Monoclinic Sc8Si3C3 from first principles

Sc8Si3C3 was derived from Sc4C3 (I-43d) by replacing 50% of the C by Si in an ordered pattern.

Method
Structure relaxed by r2SCAN in our DFT code. Relaxed separately: PBEsol (our DFT code) and the machine-learned potential PET-OMat-S.

Computing times, on virtual CPUs of a shared AMD EPYC server
Method | k-points | One run
r2SCAN (our DFT code) | 6×6×6 | 2.4 min on 2 CPUs
PBEsol (our DFT code) | 6×6×6 | 2.2 min on 1 CPU
r2SCAN (our DFT code, second run) | 6×6×6 | 1.9 min on 1 CPU
HSE06 (our DFT code) | 6×6×6 | 1.9 min on 8 CPUs
B3LYP (our DFT code) | 3×3×3 | 2.3 min on 1 CPU
PET-OMat-S | n/a | under 1 s on 1 CPU
One run is the wall time to compute the 14-atom cell from scratch, at fixed geometry with those k-points, plus any analysis of its bands, orbitals and charges, which differs between methods. Semilocal runs correct the energies, forces and stresses of B3LYP (our DFT code) for a coarse k-mesh, and a single run's time leaves them out.

The formation energy's elemental references include diamond-cubic C.

Structure
The crystal is monoclinic (C2). Its primitive cell in extended XYZ format, in Å:
14
Lattice="-3.9604 3.8265 3.7385 4.2143 -3.8265 3.9927 3.9604 3.8265 -3.7385" pbc="T T T"
Si 4.07 1.904 1.212
Si 2.171 1.034 3.929
Si 4.231 -1.922 2.908
C -1.917 2.38 3.802
C 3.561 3.846 -1.801
C 0.526 3.846 1.928
Sc 5.569 2.281 -1.437
Sc 0.241 3.304 4.076
Sc 1.354 1.752 1.536
Sc 0.536 4.338 -0.256
Sc 2.734 1.752 -1.409
Sc -0.409 0.511 4.122
Sc -1.481 2.281 1.564
Sc 4.101 3.304 3.782

Stability
At 0 K, r2SCAN finds no imaginary vibration at the zone centre.

Properties
Formation energy (eV/atom): r2SCAN gives −0.617, PBEsol gives −0.533, PET-OMat-S gives −0.506
Volume per atom (Å³): r2SCAN gives 17.26, PBEsol gives 16.56, PET-OMat-S gives 17.36
Bulk modulus (GPa): PBEsol gives 72, PET-OMat-S gives 76
Shear modulus (GPa): PBEsol gives 48, PET-OMat-S gives 47

It has no band gap in r2SCAN. It has none in HSE06 either. PBEsol in the program GPAW has no result, as it didn't converge within the allowed steps.